Relaxed structures: Sr2RuO4

Biaxial strain was applied to Sr2RuO4 in the (001) plane. Positive strain is tensile. The atoms and the rest of the lattice relaxed, so that the only stress is the imposed one.

Sr2RuO4 (I4/mmm), -3% biaxial strain in the (001) plane, relaxed in PBEsol (Quantum ESPRESSO):
{"group": "I4/mmm", "cell": {"a": 3.716, "c": 12.909}, "sites": [["O", "4c", 0, 0.5, 0], ["O", "4e", 0, 0, 0.1622], ["Ru", "2a", 0, 0, 0], ["Sr", "4e", 0, 0, 0.3514]]}

Sr2RuO4 (I4/mmm), -4.5% biaxial strain in the (001) plane, relaxed in PBEsol (Quantum ESPRESSO):
{"group": "I4/mmm", "cell": {"a": 3.658, "c": 13.014}, "sites": [["O", "4c", 0, 0.5, 0], ["O", "4e", 0, 0, 0.1618], ["Ru", "2a", 0, 0, 0], ["Sr", "4e", 0, 0, 0.3511]]}

Sr2RuO4 (I4/mmm), -4.5% biaxial strain in the (001) plane, other dimensions held, relaxed in PBEsol (Quantum ESPRESSO):
{"group": "I4/mmm", "cell": {"a": 3.658, "c": 12.693}, "sites": [["O", "4c", 0, 0.5, 0], ["O", "4e", 0, 0, 0.1633], ["Ru", "2a", 0, 0, 0], ["Sr", "4e", 0, 0, 0.3511]]}
